Crystal record: CsNa2P (R3m)

The starting structure is a calculated one from the Alexandria database (agm005599237).

How was it computed?
r2SCAN: meta-GGA DFT (VASP), gave the structure
HSE06: hybrid DFT (VASP), at the r2SCAN geometry

Computing times, on virtual CPUs of a shared Intel Xeon server
Method | k-points | One run
r2SCAN (VASP) | 9×9×9 | 3.5 min on 1 CPU
revTPSS (VASP) | 9×9×9 | 5.5 min on 1 CPU
MS-B86bl (VASP) | 9×9×9 | 3.2 min on 1 CPU
SCAN0 (VASP) | 5×5×5 | 2.6 min on 8 CPUs
HSE06 (VASP) | 3×3×3 | 2.8 min on 1 CPU
One run is the wall time to compute the 4-atom cell from scratch, at fixed geometry with those k-points, plus any analysis of its bands, orbitals and charges, which differs between methods. Semilocal runs correct the energies, forces and stresses of HSE06 (VASP) for a coarse k-mesh, and a single run's time leaves them out.

The formation energy's elemental references include orthorhombic P. A mobility here is the drift mobility that phonons alone allow, with no impurities, defects or alloy disorder; a Hall mobility can be 0.6 to 2 times that. It is from the Boltzmann equation at the r2SCAN geometry, with bands fitted to a separate HSE06 run and spin–orbit coupling added. The phonons and couplings are PBEsol's, as the program for them takes no meta-GGA. The phonons are adjusted to match the speeds of sound and zone-centre vibrations of r2SCAN (VASP), and PBEsol's permittivity is lowered by a rule tuned to measured ones. In tests with r2SCAN the mobility was 0.7 to 1.2 times the highest measured one for the purest crystals (Si, Ge, GaAs and InP). Across 33 crystals this ratio was typically 1.3, as it was with PBEsol, and between 0.8 and 5 in four cases out of five. A change of under about 10% can be numerical. The HSE06 k-mesh is coarse, which can put its gap about 0.05 eV off.

Where are the atoms?
The crystal is trigonal (R3m). Its primitive cell in fractional coordinates:
a, b, c = 4.979, 4.979, 7.114 Å; α, β, γ = 90°, 110.48°, 120°
Na 0.6463 0.8232 0.4695
Na 0.059 0.5295 0.5885
P 0.3858 0.1929 0.5787
Cs 0.9989 0.9994 0.9983

What is known of its stability?
At 0 K, r2SCAN finds no imaginary vibration at the zone centre.

What does the calculation predict?
Property | r2SCAN | HSE06
Band gap (eV) | 0.36 | 0.59
Formation energy (eV/atom) | −0.387 | n/a
Volume per atom (Å³) | 34.93 | n/a
Electron mobility at 300 K (mean over directions), in cm²/(V s) | 285 | n/a

In r2SCAN the gap is indirect; the valence edge is mainly P p; the conduction edge is mainly P s, Cs s and Na s. SCAN0 typically makes a semiconductor's gap 0.7 eV too wide. The hybrid SCAN0 in the program VASP disagrees on the band gap, giving 1.31 eV. LDA in the program VASP disagrees on the band gap, giving 0.00 eV.